Crystal record: Ag2SnSeTe2 (Cmc21)

The starting structure is a calculated one from the Alexandria database (agm004751333).

How was it computed?
HSE06: hybrid DFT (our DFT code), gave the structure
r2SCAN: meta-GGA DFT (our DFT code), relaxed for itself
r2SCAN+SOC: meta-GGA DFT (our DFT code), at the HSE06 geometry
HISS+SOC: hybrid DFT (our DFT code), at the HSE06 geometry

Computing times, on virtual CPUs of a shared AMD EPYC server
Method | k-points | One run
HSE06 (our DFT code) | 4×4×4 | 2.3 min on 6 CPUs
HSE06 (VASP) | 2×2×2 | not given
r2SCAN (our DFT code) | 4×4×4 | 2.5 min on 2 CPUs
r2SCAN+SOC (our DFT code) | 4×4×4 | 2.5 min on 6 CPUs
HISS+SOC (our DFT code) | 2×2×2 | 5.1 min on 4 CPUs
One run is the wall time to compute the 12-atom cell from scratch, at fixed geometry with those k-points, plus any analysis of its bands, orbitals and charges, which differs between methods. Semilocal runs correct the energies, forces and stresses of HSE06 (VASP) and HISS+SOC (our DFT code) for a coarse k-mesh, and a single run's time leaves them out.

HISS is a doubly range-separated hybrid on PBE, with exact exchange only at middle range.

Where are the atoms?
The crystal is orthorhombic (Cmc21). Its primitive cell in POSCAR format:
Ag2SnSeTe2
1.0
-6.8 -3.8668 0
6.8 -3.8668 0
0 0 7.2697
Se Ag Sn Te
2 4 2 4
Direct
0.3432 0.3432 0.1391
0.6568 0.6568 0.6391
0.0102 0.3231 0.0002
0.9898 0.6769 0.5002
0.3231 0.0102 0.0002
0.6769 0.9898 0.5002
0.3408 0.3408 0.5074
0.6592 0.6592 0.0074
0.0106 0.3432 0.6181
0.9894 0.6568 0.1181
0.3432 0.0106 0.6181
0.6568 0.9894 0.1181

Ag has 1 Se at 2.72 and 3 Te at 2.78 to 2.83 Å; Sn has 2 Se at 2.62 to 2.68 and 2 Te at 2.71 Å.

What does the calculation predict?
Property | Method and value
Band gap (eV) | HSE06 gives 0.60, r2SCAN gives 0.17, r2SCAN+SOC gives 0.12, HISS+SOC gives 0.73
Formation energy (eV/atom) | HSE06 gives −0.245, r2SCAN gives −0.191
Volume per atom (Å³) | HSE06 gives 31.86, r2SCAN gives 31.63
Harmonic-mean electron mass (m_e) | HISS+SOC gives 0.099
Harmonic-mean hole mass (m_e) | HISS+SOC gives 0.20

What is known of its stability?
At 0 K, PBEsol in our DFT code finds no imaginary vibration at the zone centre.